Relaxed structures: Zr3TiO8

In Zr3TiO8, every Ti atom was replaced by Nb or Hf. Each began in the structure of Zr3TiO8, and the atoms and the lattice relaxed within its symmetry.

Zr3NbO8 (Pmm2), relaxed in r2SCAN (VASP):
{"group": "Pmm2", "cell": {"a": 3.592, "b": 7.174, "c": 5.19}, "sites": [["Nb", "1c", 0.5, 0, 0.4994], ["O", "1a", 0, 0, 0.3193], ["O", "1a", 0, 0, 0.8061], ["O", "1b", 0, 0.5, 0.2967], ["O", "1b", 0, 0.5, 0.7964], ["O", "2h", 0.5, 0.2454, 0.6947], ["O", "2h", 0.5, 0.2494, 0.1991], ["Zr", "1d", 0.5, 0.5, 0.4963], ["Zr", "2g", 0, 0.2502, 0.999]]}

Zr3HfO8 (Pmm2), relaxed in r2SCAN (VASP):
{"group": "Pmm2", "cell": {"a": 3.593, "b": 7.184, "c": 5.212}, "sites": [["Hf", "1c", 0.5, 0, 0.4988], ["O", "1a", 0, 0, 0.3061], ["O", "1a", 0, 0, 0.8007], ["O", "1b", 0, 0.5, 0.3013], ["O", "1b", 0, 0.5, 0.8018], ["O", "2h", 0.5, 0.247, 0.1988], ["O", "2h", 0.5, 0.248, 0.6963], ["Zr", "1d", 0.5, 0.5, 0.501], ["Zr", "2g", 0, 0.2489, 0]]}
